Ti2RhGa (Pmmm)

The starting structure is that of TiGa (P4/mmm), with half of the Ga replaced by Rh in one ordered arrangement.

We optimised the atoms and lattice with plane-wave PBEsol in Quantum ESPRESSO, keeping the symmetry. We then ran r2SCAN (VASP) on the result. For comparison we relaxed it with the machine-learned potential PET-OMat-S.

Computing times, on virtual CPUs of a shared server
Method | k-points | One run
PBEsol (Quantum ESPRESSO) | 13×10×7 | 1.8 min on 4 CPUs
r2SCAN (VASP) | 13×10×7 | not given
PET-OMat-S | n/a | under 1 s on 1 CPU
One run is the wall time to compute the 4-atom cell from scratch, at fixed geometry with those k-points, plus any analysis of its bands, orbitals and charges, which differs between methods.

The density of states is a broadened average over interpolated bands, and can be 20% or more from the value at the Fermi level itself. The Fermi velocity is from interpolated bands, which at times puts it 10 to 20% too low.

Property | PBEsol | PET-OMat-S | r2SCAN
Formation energy (eV/atom) | −0.620 | −0.592 | n/a
Volume per atom (Å³) | 14.71 | 15.31 | n/a
Bulk modulus (GPa) | n/a | 142 | n/a
Density of states at E_F (states/eV per atom) | 1.01 | n/a | 0.92
Mean Fermi velocity (10⁵ m/s) | 2.9 | n/a | 3.0

It has no band gap in PBEsol, and the states at the Fermi level are mainly Ti d.

At 0 K, PET-OMat-S finds it unstable, with imaginary vibration in a supercell of 64 atoms (down to 38i cm⁻¹).

The crystal is orthorhombic (Pmmm). Its primitive cell in JSON:
{"lattice_angstrom": [[2.8931, 0.0, 0.0], [0.0, 3.7232, 0.0], [0.0, 0.0, 5.4618]], "species": ["Ti", "Ti", "Ga", "Rh"], "fractional": [[0.5, 0.5, 0.2541], [0.5, 0.5, 0.7459], [0.0, 0.0, 0.0], [0.0, 0.0, 0.5]]}